Computed properties of Ta2Nb2TiN5 (P-6m2)

This crystal was modelled from Ta2Nb2VN5 (P-6m2; itself made from NbN by substitution) by replacing V by Ti.

We optimised the atoms and lattice with plane-wave r2SCAN in VASP, keeping the symmetry. For comparison we relaxed it with PBEsol (Quantum ESPRESSO) and the machine-learned potential PET-OMat-S.

Computing times, on virtual CPUs of a shared Intel Xeon server
Method | k-points | One run
r2SCAN (VASP) | 13×13×2 | not given
PBEsol (Quantum ESPRESSO) | 13×13×2 | 1.9 min on 8 CPUs
LAK (VASP) | 13×13×2 | not given
PET-OMat-S | n/a | under 1 s on 1 CPU
One run is the wall time to compute the 10-atom cell from scratch, at fixed geometry with those k-points, plus any analysis of its bands, orbitals and charges, which differs between methods.

The density of states is a broadened average over interpolated bands, and can be 20% or more from the value at the Fermi level itself.

data_Ta2Nb2TiN5
_symmetry_space_group_name_H-M 'P-6m2'
_symmetry_Int_Tables_number 187
_cell_length_a 2.94
_cell_length_b 2.94
_cell_length_c 14.219
_cell_angle_alpha 90
_cell_angle_beta 90
_cell_angle_gamma 120
loop_
_atom_site_label
_atom_site_fract_x
_atom_site_fract_y
_atom_site_fract_z
N1 0.3333 0.6667 0.0974
N2 0.3333 0.6667 0.2971
N3 0.3333 0.6667 0.5
Ti1 0.6667 0.3333 0
Nb1 0.6667 0.3333 0.3987
Ta1 0.6667 0.3333 0.1956

Method | Formation energy (eV/atom) | Volume per atom (Å³) | Bulk modulus (GPa) | Density of states at E_F (states/eV per atom)
r2SCAN | −1.419 | 10.64 | n/a | 0.30
PBEsol | −1.424 | 10.42 | n/a | 0.31
PET-OMat-S | −1.259 | 10.80 | 310 | n/a

It has no band gap in r2SCAN, and the states at the Fermi level are mainly Ti d and Ta d.

At 0 K, PET-OMat-S finds no imaginary vibration in a supercell of 40 atoms.